Relaxed structures: Al3PAs2

One point defect at a time was put into Al3PAs2: Al vacancy (site 1 of 6); Al vacancy (site 6 of 6). The perfect cell has 36 atoms. Its lattice was held, and the atoms relaxed.

A neutral Al vacancy (site 1 of 6) in Al3PAs2 (P3m1), 36-atom cell, spin-polarized, relaxed in PBE (VASP):
{"group": "P31m", "cell": {"a": 6.927, "c": 19.589}, "sites": [["Al", "1a", 0, 0, 0.4977], ["Al", "2b", "1/3", "2/3", 0.4983], ["Al", "2b", "1/3", "2/3", 0.9997], ["Al", "3c", 0, 0.3319, 0.8424], ["Al", "3c", 0, 0.3337, 0.3266], ["Al", "3c", 0, 0.6665, 0.6695], ["Al", "3c", 0, 0.6758, 0.1656], ["As", "1a", 0, 0, 0.1126], ["As", "1a", 0, 0, 0.6249], ["As", "2b", "1/3", "2/3", 0.1262], ["As", "2b", "1/3", "2/3", 0.6253], ["As", "3c", 0, 0.334, 0.4541], ["As", "3c", 0, 0.6673, 0.7963], ["P", "3c", 0, 0.3446, 0.9625], ["P", "3c", 0, 0.6687, 0.2888]]}

A neutral Al vacancy (site 6 of 6) in Al3PAs2 (P3m1), 36-atom cell, spin-polarized, relaxed in PBE (VASP):
{"group": "P31m", "cell": {"a": 6.927, "c": 19.589}, "sites": [["Al", "1a", 0, 0, 0.6685], ["Al", "2b", "1/3", "2/3", 0.1663], ["Al", "2b", "1/3", "2/3", 0.6682], ["Al", "3c", 0, 0.3305, 0.0009], ["Al", "3c", 0, 0.333, 0.4971], ["Al", "3c", 0, 0.6657, 0.8395], ["Al", "3c", 0, 0.6665, 0.3254], ["As", "1a", 0, 0, 0.7955], ["As", "2b", "1/3", "2/3", 0.7949], ["As", "3c", 0, 0.3021, 0.128], ["As", "3c", 0, 0.3333, 0.6243], ["As", "3c", 0, 0.6671, 0.4534], ["P", "1a", 0, 0, 0.2917], ["P", "2b", "1/3", "2/3", 0.2886], ["P", "3c", 0, 0.6653, 0.9615]]}
